Monoclinic In2PbI4 from first principles

In2PbI4 was built from In2SnI4 (C2/m) by replacing Sn by Pb.

How was it computed?
The geometry is from PBEsol (our DFT code, 420 eV cutoff) under symmetry constraints. Single-point runs followed with the hybrid HSE06 (our DFT code). Values from the machine-learned potential MACE-MPA-0 follow a separate relaxation.

Computing times, on virtual CPUs of a shared Intel Xeon server
Method | k-points | One run
PBEsol (our DFT code) | 5×5×3 | 97 s on 1 CPU
HSE06 (our DFT code) | 3×3×2 | 2.5 min on 1 CPU
DSH (VASP) | 3×3×2 | not given
MACE-MPA-0 | n/a | under 1 s on 1 CPU
One run is the wall time to compute the 7-atom cell from scratch, at fixed geometry with those k-points, plus any analysis of its bands, orbitals and charges, which differs between methods. One run of DSH (VASP) leaves out the run for its permittivity.

Spin-orbit coupling is left out of the properties listed below, though the crystal holds I and Pb. The formation energy's elemental references include the I2 molecule.

Where are the atoms?
The crystal is monoclinic (C2/m). Its primitive cell in fractional coordinates:
a, b, c = 4.545, 9.078, 8.807 Å; α, β, γ = 117.82°, 90°, 104.5°
In 0.7267 0.4534 0.7104
In 0.2733 0.5466 0.2896
Pb 0 0 0
I 0.8772 0.7545 0.5896
I 0.1228 0.2455 0.4104
I 0.6253 0.2506 0.9827
I 0.3747 0.7494 0.0173

In has 6 I at 3.29 to 3.61 Å; Pb has 6 I at 3.19 to 3.22 Å.

What does the calculation predict?
Band gap (eV): PBEsol gives 1.52, HSE06 gives 2.16
Formation energy (eV/atom): PBEsol gives −0.641, MACE-MPA-0 gives −0.683
Volume per atom (Å³): PBEsol gives 44.04, MACE-MPA-0 gives 48.34
Mean static permittivity: PBEsol gives 17.0
Harmonic-mean electron mass (m_e): PBEsol gives 0.392
Harmonic-mean hole mass (m_e): PBEsol gives 0.75

In PBEsol the gap is indirect; the valence edge is mainly I p and In s. r2SCAN in our DFT code has no result, as its relaxation didn't settle in 14 steps. r2SCAN in the program VASP has no result, as its relaxation didn't settle in 14 steps.

What is known of its stability?
At 0 K, PBEsol finds almost no stiffness against one strain.